Relaxed structures: InScO3

One point defect at a time was put into InScO3: O vacancy (site 1 of 2); Sc vacancy; Sc-on-In antisite. The perfect cell has 40 atoms. Its lattice was held, and the atoms relaxed.

A neutral O vacancy (site 1 of 2) in InScO3 (R32), 40-atom cell, relaxed in PBE (VASP):
{"group": "C2", "cell": {"a": 11.637, "b": 10.931, "c": 7.983, "beta": 94.92}, "sites": [["In", "4c", 0.1059, 0.001, 0.892], ["In", "4c", 0.1066, 0.5, 0.8939], ["In", "4c", 0.119, 0.7393, 0.5955], ["In", "4c", 0.1471, 0.2513, 0.6047], ["O", "2a", 0, 0.3467, 0], ["O", "2a", 0, 0.8466, 0], ["O", "2b", 0, 0.1487, 0.5], ["O", "4c", 0.0709, 0.4351, 0.6394], ["O", "4c", 0.0719, 0.9302, 0.6432], ["O", "4c", 0.0763, 0.5791, 0.1585], ["O", "4c", 0.0781, 0.0775, 0.1546], ["O", "4c", 0.174, 0.8303, 0.3422], ["O", "4c", 0.1752, 0.6788, 0.852], ["O", "4c", 0.1757, 0.3247, 0.3456], ["O", "4c", 0.1786, 0.1793, 0.8561], ["O", "4c", 0.2469, 0.5947, 0.496], ["O", "4c", 0.2499, 0.3955, 0.002], ["Sc", "4c", 0.1066, 0.0008, 0.3957], ["Sc", "4c", 0.1122, 0.4893, 0.3877], ["Sc", "4c", 0.1439, 0.7513, 0.1042], ["Sc", "4c", 0.1471, 0.2488, 0.1081]]}

A neutral Sc vacancy in InScO3 (R32), 40-atom cell, spin-polarized, relaxed in PBE (VASP):
{"group": "R3", "cell": {"a": 10.931, "c": 14.665}, "sites": [["In", "3a", 0, 0, 0.1051], ["In", "3a", 0, 0, 0.8906], ["In", "9b", 0.0041, 0.5031, 0.8912], ["In", "9b", 0.0072, 0.5004, 0.1067], ["O", "9b", 0.0002, 0.1533, 0.5089], ["O", "9b", 0.0025, 0.3438, 0.0032], ["O", "9b", 0.0032, 0.6459, 0.4984], ["O", "9b", 0.0151, 0.8062, 0.332], ["O", "9b", 0.0217, 0.1885, 0.8318], ["O", "9b", 0.1533, 0.1508, 0.9991], ["O", "9b", 0.1672, 0.6798, 0.3338], ["O", "9b", 0.1715, 0.4788, 0.8359], ["Sc", "3a", 0, 0, 0.5911], ["Sc", "9b", 0.001, 0.5033, 0.3937], ["Sc", "9b", 0.0065, 0.4999, 0.605]]}

A neutral Sc-on-In antisite in InScO3 (R32), 40-atom cell, relaxed in PBE (VASP):
{"group": "R3", "cell": {"a": 10.931, "c": 14.665}, "sites": [["In", "3a", 0, 0, 0.8937], ["In", "9b", 0.002, 0.5, 0.8929], ["In", "9b", 0.1667, 0.3335, 0.4394], ["O", "9b", 0.0005, 0.6448, 0.5004], ["O", "9b", 0.0006, 0.3454, 0.9997], ["O", "9b", 0.0015, 0.8483, 0.0022], ["O", "9b", 0.0122, 0.8333, 0.3334], ["O", "9b", 0.0227, 0.1897, 0.8338], ["O", "9b", 0.1452, 0.0007, 0.4999], ["O", "9b", 0.1661, 0.6786, 0.3334], ["O", "9b", 0.1735, 0.4837, 0.8319], ["Sc", "3a", 0, 0, 0.1047], ["Sc", "3a", 0, 0, 0.3942], ["Sc", "3a", 0, 0, 0.6063], ["Sc", "9b", 0.0005, 0.5011, 0.6058], ["Sc", "9b", 0.1674, 0.832, 0.7276]]}
